Crystal record: HfPbSi2O8 (I-4m2)

This crystal was built from HfSnSi2O8 (I-4m2; itself made from HfSiO4 by substitution) by replacing Sn by Pb.

PBEsol: plane-wave DFT (VASP), gave the structure
HSE06@PBE: hybrid DFT (GPAW), at the PBEsol geometry
MACE-MPA-0: machine-learned potential, relaxed for itself
TASK: meta-GGA DFT (GPAW), at the PBEsol geometry

Computing times, on virtual CPUs of a shared server
Method | k-points | One run
PBEsol (VASP) | 6×6×6 | not given
TASK (GPAW) | 6×6×6 | 6.9 min on 2 CPUs
HSE06@PBE (GPAW) | 3×3×3 | 2.1 min on 4 CPUs
MACE-MPA-0 | n/a | under 1 s on 1 CPU
One run is the wall time to compute the 12-atom cell from scratch, at fixed geometry with those k-points, plus any analysis of its bands, orbitals and charges, which differs between methods.

Spin-orbit coupling is left out of the properties listed below, though the crystal holds Pb.

Band gap (eV): PBEsol gives 1.36, HSE06@PBE gives 3.03, TASK gives 2.36
Formation energy (eV/atom): PBEsol gives −2.559, MACE-MPA-0 gives −2.597
Volume per atom (Å³): PBEsol gives 11.20, MACE-MPA-0 gives 11.60
Bulk modulus (GPa): MACE-MPA-0 gives 182
Harmonic-mean electron mass (m_e): PBEsol gives 0.347
Harmonic-mean hole mass (m_e): PBEsol gives 2.33

In PBEsol the gap is direct; the valence edge is mainly O p; the conduction edge is mainly Pb s and O p.

At 0 K, MACE-MPA-0 finds no imaginary vibration at the zone centre.

The crystal is tetragonal (I-4m2). Its primitive cell in extended XYZ format, in Å:
12
Lattice="-3.3282 3.3282 3.0323 3.3282 -3.3282 3.0323 3.3282 3.3282 -3.0323" pbc="T T T"
O 3.328 2.072 -1.061
O 4.507 0 0.38
O 2.149 0 0.38
O 0 1.256 1.972
O 2.072 3.328 1.061
O 3.328 1.179 2.652
O 3.328 -1.179 2.652
O 1.256 0 4.093
Si 3.328 0 1.516
Si 0 0 3.032
Pb 0 0 0
Hf 0 3.328 1.516

Hf has 8 O at 2.12 to 2.23 Å; Si has 4 O at 1.64 Å; Pb has 8 O at 2.18 to 2.34 Å.